Relaxed structures: TiRu4NiAl2

In TiRu4NiAl2, every Ti atom was replaced by Ta or W. Each began in the structure of TiRu4NiAl2, and the atoms and the lattice relaxed within its symmetry.

TiRu4NiAl2 (R-3m), relaxed in PBEsol:
{"group": "R-3m", "cell": {"a": 4.203, "c": 20.53}, "sites": [["Al", "6c", 0, 0, 0.2497], ["Ni", "3a", 0, 0, 0], ["Ru", "6c", 0, 0, 0.1227], ["Ru", "6c", 0, 0, 0.372], ["Ti", "3b", 0, 0, 0.5]]}

TiRu4NiAl2 (R-3m), relaxed in r2SCAN+rVV10:
{"group": "R-3m", "cell": {"a": 4.209, "c": 20.553}, "sites": [["Al", "6c", 0, 0, 0.2496], ["Ni", "3a", 0, 0, 0], ["Ru", "6c", 0, 0, 0.1226], ["Ru", "6c", 0, 0, 0.3719], ["Ti", "3b", 0, 0, 0.5]]}

TaRu4NiAl2 (R-3m), relaxed in PBEsol:
{"group": "R-3m", "cell": {"a": 4.25, "c": 20.661}, "sites": [["Al", "6c", 0, 0, 0.2518], ["Ni", "3a", 0, 0, 0], ["Ru", "6c", 0, 0, 0.123], ["Ru", "6c", 0, 0, 0.3727], ["Ta", "3b", 0, 0, 0.5]]}

TaRu4NiAl2 (R-3m), relaxed in r2SCAN+rVV10:
{"group": "R-3m", "cell": {"a": 4.255, "c": 20.676}, "sites": [["Al", "6c", 0, 0, 0.2518], ["Ni", "3a", 0, 0, 0], ["Ru", "6c", 0, 0, 0.123], ["Ru", "6c", 0, 0, 0.3727], ["Ta", "3b", 0, 0, 0.5]]}

WRu4NiAl2 (R-3m), relaxed in PBEsol:
{"group": "R-3m", "cell": {"a": 4.237, "c": 20.549}, "sites": [["Al", "6c", 0, 0, 0.2532], ["Ni", "3a", 0, 0, 0], ["Ru", "6c", 0, 0, 0.125], ["Ru", "6c", 0, 0, 0.3756], ["W", "3b", 0, 0, 0.5]]}

WRu4NiAl2 (R-3m), relaxed in r2SCAN+rVV10:
{"group": "R-3m", "cell": {"a": 4.24, "c": 20.574}, "sites": [["Al", "6c", 0, 0, 0.2533], ["Ni", "3a", 0, 0, 0], ["Ru", "6c", 0, 0, 0.1251], ["Ru", "6c", 0, 0, 0.3757], ["W", "3b", 0, 0, 0.5]]}
